Relaxed structures: Te4O9

In Te4O9, one Te atom in 8 (6-fold site) was replaced by Mg, Al or Pd. All runs used one cell of 26 atoms, in which the atoms and the lattice relaxed.

Mg substituting for Te (6-fold site) in Te4O9 (R-3), 1 in 8, spin-polarized, relaxed in r2SCAN+rVV10 (VASP):
{"group": "R3", "cell": {"a": 9.394, "c": 13.929}, "sites": [["Mg", "3a", 0, 0, 0.1745], ["O", "9b", 0.0107, 0.1806, 0.2709], ["O", "9b", 0.0461, 0.7749, 0.5508], ["O", "9b", 0.0466, 0.1824, 0.8965], ["O", "9b", 0.1136, 0.4069, 0.1236], ["O", "9b", 0.1732, 0.7102, 0.7651], ["O", "9b", 0.182, 0.1326, 0.7312], ["Te", "3a", 0, 0, 0.8122], ["Te", "9b", 0.0214, 0.2992, 0.5832], ["Te", "9b", 0.0671, 0.6832, 0.0831]]}

Mg substituting for Te (6-fold site) in Te4O9 (R-3), 1 in 8, spin-polarized, relaxed in rev-vdW-DF2 (VASP) (doubtful):
{"group": "R3", "cell": {"a": 9.482, "c": 13.672}, "sites": [["Mg", "3a", 0, 0, 0.1716], ["O", "9b", 0.014, 0.1803, 0.2705], ["O", "9b", 0.0477, 0.7677, 0.5527], ["O", "9b", 0.0542, 0.1875, 0.8973], ["O", "9b", 0.1194, 0.4167, 0.1264], ["O", "9b", 0.1719, 0.7118, 0.7605], ["O", "9b", 0.1834, 0.1261, 0.7263], ["Te", "3a", 0, 0, 0.8124], ["Te", "9b", 0.0239, 0.2998, 0.5904], ["Te", "9b", 0.0702, 0.6815, 0.0811]]}

Al substituting for Te (6-fold site) in Te4O9 (R-3), 1 in 8, spin-polarized, relaxed in r2SCAN+rVV10 (VASP):
26
Lattice="4.5521 2.4458 4.7415 -4.7344 2.6844 4.7864 0.1145 -5.4087 4.9223" pbc="T T T"
Al -0.135 -0.079 2.706
O -0.631 1.313 3.844
O 1.608 -0.32 3.92
O -0.938 -1.262 3.986
Te -2.908 0.346 5.713
O -1.804 2.232 5.935
Te 1.326 1.815 6.034
Te 1.199 -2.565 6.162
O -4.403 1.136 6.432
O 2.87 2.659 6.476
O 1.042 -4.341 6.616
O -0.787 -2.291 6.633
O 2.048 0.012 6.768
O -1.951 0.255 7.456
Te -1.562 2.18 7.764
O 0.302 1.729 7.875
O 1.517 -2.13 8.068
O -1.107 4.005 8.141
O -3.033 -2.969 8.343
O 4.282 -1.431 8.255
Te -1.171 -2.378 8.5
Te 2.673 -0.426 8.501
O 0.607 -1.712 10.776
O -1.461 0.043 10.756
O 1.069 0.913 10.754
Te 0.048 -0.251 11.857

Al substituting for Te (6-fold site) in Te4O9 (R-3), 1 in 8, spin-polarized, relaxed in rev-vdW-DF2 (VASP):
26
Lattice="4.5964 2.4393 4.6662 -4.8121 2.6971 4.7305 0.1155 -5.4554 4.8758" pbc="T T T"
Al -0.186 -0.119 2.65
O -0.655 1.305 3.793
O -0.976 -1.232 3.941
O 1.629 -0.342 3.938
Te -2.945 0.366 5.589
Te 1.308 1.748 5.948
O -1.844 2.261 5.855
Te 1.236 -2.601 6.059
O -4.485 1.124 6.316
O 2.884 2.633 6.303
O -0.808 -2.345 6.472
O 1.058 -4.416 6.565
O 1.995 -0.05 6.745
O -1.976 0.241 7.367
Te -1.591 2.19 7.713
O 0.3 1.749 7.845
O 1.469 -2.242 7.974
O -1.166 4.054 8.078
O 4.349 -1.428 8.16
O -3.057 -2.984 8.28
Te -1.146 -2.384 8.385
Te 2.683 -0.448 8.533
O 0.573 -1.766 10.618
O -1.497 0.025 10.564
O 1.086 0.882 10.557
Te 0.033 -0.266 11.709

Pd substituting for Te (6-fold site) in Te4O9 (R-3), 1 in 8, spin-polarized, relaxed in r2SCAN+rVV10 (VASP):
{"group": "R3", "cell": {"a": 9.306, "c": 14.061}, "sites": [["O", "9b", 0.0197, 0.1735, 0.2688], ["O", "9b", 0.0319, 0.777, 0.5453], ["O", "9b", 0.0392, 0.183, 0.8995], ["O", "9b", 0.1011, 0.396, 0.1192], ["O", "9b", 0.1774, 0.1485, 0.736], ["O", "9b", 0.1877, 0.7113, 0.7643], ["Pd", "3a", 0, 0, 0.1826], ["Te", "3a", 0, 0, 0.8168], ["Te", "9b", 0.0166, 0.2869, 0.5836], ["Te", "9b", 0.0696, 0.6932, 0.0834]]}

Pd substituting for Te (6-fold site) in Te4O9 (R-3), 1 in 8, spin-polarized, relaxed in rev-vdW-DF2 (VASP):
{"group": "R3", "cell": {"a": 9.364, "c": 14.066}, "sites": [["O", "9b", 0.0236, 0.7807, 0.5446], ["O", "9b", 0.0271, 0.1754, 0.2704], ["O", "9b", 0.0388, 0.185, 0.9036], ["O", "9b", 0.0946, 0.3929, 0.1154], ["O", "9b", 0.1783, 0.1489, 0.7357], ["O", "9b", 0.1898, 0.7144, 0.7655], ["Pd", "3a", 0, 0, 0.1829], ["Te", "3a", 0, 0, 0.8193], ["Te", "9b", 0.0128, 0.2799, 0.5836], ["Te", "9b", 0.073, 0.6969, 0.0804]]}
